Relaxed structures: HfTaNbWSi2

The Nb and Ta atoms of HfTaNbWSi2 were arranged in different patterns on the sites that they share. All patterns used one cell of 12 atoms with 4 of these sites, and the atoms and the lattice relaxed.

HfTaNbWSi2 (Amm2), relaxed in PBEsol:
{"group": "Amm2", "cell": {"a": 5.066, "b": 8.698, "c": 8.69}, "sites": [["Hf", "2a", 0, 0, 0.8433], ["Hf", "2b", 0.5, 0, 0.3436], ["Nb", "4d", 0, 0.163, 0.4958], ["Si", "8f", 0.2497, 0.2498, 0.245], ["Ta", "4e", 0.5, 0.1624, 0.9958], ["W", "2a", 0, 0, 0.1686], ["W", "2b", 0.5, 0, 0.6719]]}

HfTaNbWSi2 (Ama2), relaxed in PBEsol:
{"group": "Ama2", "cell": {"a": 5.066, "b": 8.697, "c": 8.691}, "sites": [["Hf", "4b", 0.25, 0.2503, 0.5934], ["Nb", "4b", 0.25, 0.4134, 0.2458], ["Si", "4a", 0, 0, 0.4953], ["Si", "4a", 0, 0, 0.9948], ["Ta", "4b", 0.25, 0.088, 0.2458], ["W", "4b", 0.25, 0.251, 0.9203]]}
